Relaxed structures: HfCoNi2Si4

A uniaxial stress strained HfCoNi2Si4 along [100]. Positive strain is tensile. Indices refer to the conventional cell of the ordered crystal (Pm). The atoms and the rest of the lattice relaxed, so that the only stress is the imposed one.

HfCoNi2Si4 (Pm), -0.8% uniaxial strain along [100], relaxed in PBE (VASP):
{"group": "Pm", "cell": {"a": 4.975, "b": 3.47, "c": 6.593, "beta": 105.06}, "sites": [["Co", "1a", 0.9765, 0, 0.2066], ["Hf", "1b", 0.1018, 0.5, 0.8634], ["Ni", "1a", 0.475, 0, 0.1656], ["Ni", "1b", 0.5413, 0.5, 0.6404], ["Si", "1a", 0.1919, 0, 0.5675], ["Si", "1a", 0.6493, 0, 0.8788], ["Si", "1b", 0.2742, 0.5, 0.2992], ["Si", "1b", 0.79, 0.5, 0.3785]]}

HfCoNi2Si4 (Pm), +0.8% uniaxial strain along [100], relaxed in PBE (VASP):
{"group": "Pm", "cell": {"a": 5.055, "b": 3.425, "c": 6.611, "beta": 105.42}, "sites": [["Co", "1a", 0.9763, 0, 0.2064], ["Hf", "1b", 0.0986, 0.5, 0.8622], ["Ni", "1a", 0.4765, 0, 0.1653], ["Ni", "1b", 0.5408, 0.5, 0.6387], ["Si", "1a", 0.192, 0, 0.5674], ["Si", "1a", 0.6494, 0, 0.8799], ["Si", "1b", 0.2749, 0.5, 0.2989], ["Si", "1b", 0.7916, 0.5, 0.3813]]}

HfCoNi2Si4 (Pm), +1.6% uniaxial strain along [100], relaxed in PBE (VASP):
{"group": "Pm", "cell": {"a": 5.095, "b": 3.39, "c": 6.647, "beta": 105.7}, "sites": [["Co", "1a", 0.976, 0, 0.2071], ["Hf", "1b", 0.0977, 0.5, 0.8619], ["Ni", "1a", 0.4763, 0, 0.1631], ["Ni", "1b", 0.5405, 0.5, 0.6377], ["Si", "1a", 0.1918, 0, 0.5674], ["Si", "1a", 0.6495, 0, 0.8807], ["Si", "1b", 0.2762, 0.5, 0.2989], ["Si", "1b", 0.7919, 0.5, 0.3831]]}

HfCoNi2Si4 (Pm), +1.6% uniaxial strain along [100], other dimensions held, relaxed in PBE (VASP):
{"group": "Pm", "cell": {"a": 5.095, "b": 3.448, "c": 6.609, "beta": 105.47}, "sites": [["Co", "1a", 0.977, 0, 0.2065], ["Hf", "1b", 0.0966, 0.5, 0.8613], ["Ni", "1a", 0.477, 0, 0.1662], ["Ni", "1b", 0.54, 0.5, 0.6388], ["Si", "1a", 0.1929, 0, 0.5677], ["Si", "1a", 0.6502, 0, 0.88], ["Si", "1b", 0.2744, 0.5, 0.2983], ["Si", "1b", 0.7919, 0.5, 0.3811]]}
